Relaxed structures: CaGa2As2O7

In CaGa2As2O7, a fraction x of the As atoms was replaced by P. Every composition used one cell of 12 atoms with 2 of these sites, and the atoms and the lattice relaxed.

CaGa2As2O7 (R32), relaxed in PBEsol (VASP):
{"group": "R32", "cell": {"a": 5.178, "c": 23.581}, "sites": [["As", "6c", 0, 0, 0.2312], ["Ca", "3a", 0, 0, 0], ["Ga", "6c", 0, 0, 0.4247], ["O", "3b", 0, 0, 0.5], ["O", "18f", 0.0223, 0.3787, 0.9373]]}

CaGa2As2O7 (R32), relaxed in r2SCAN (VASP):
{"group": "R32", "cell": {"a": 5.185, "c": 23.647}, "sites": [["As", "6c", 0, 0, 0.2316], ["Ca", "3a", 0, 0, 0], ["Ga", "6c", 0, 0, 0.425], ["O", "3b", 0, 0, 0.5], ["O", "18f", 0.0235, 0.3827, 0.937]]}

CaGa2AsPO7 (R3), relaxed in PBEsol (VASP):
{"group": "R3", "cell": {"a": 5.106, "c": 23.822}, "sites": [["As", "3a", 0, 0, 0.7685], ["Ca", "3a", 0, 0, 0.0005], ["Ga", "3a", 0, 0, 0.4243], ["Ga", "3a", 0, 0, 0.5719], ["O", "3a", 0, 0, 0.4984], ["O", "9b", 0.0327, 0.4029, 0.9374], ["O", "9b", 0.0409, 0.3561, 0.3953], ["P", "3a", 0, 0, 0.238]]}

CaGa2AsPO7 (R3), relaxed in r2SCAN (VASP):
{"group": "R3", "cell": {"a": 5.114, "c": 23.874}, "sites": [["As", "3a", 0, 0, 0.2319], ["Ca", "3a", 0, 0, 0.9996], ["Ga", "3a", 0, 0, 0.4283], ["Ga", "3a", 0, 0, 0.5756], ["O", "3a", 0, 0, 0.5016], ["O", "9b", 0.0208, 0.3093, 0.2711], ["O", "9b", 0.073, 0.3666, 0.3961], ["P", "3a", 0, 0, 0.7615]]}

CaGa2P2O7 (R32), relaxed in PBEsol (VASP):
{"group": "R32", "cell": {"a": 5.027, "c": 24.183}, "sites": [["Ca", "3a", 0, 0, 0], ["Ga", "6c", 0, 0, 0.428], ["O", "3b", 0, 0, 0.5], ["O", "18f", 0.0312, 0.3016, 0.2718], ["P", "6c", 0, 0, 0.2391]]}
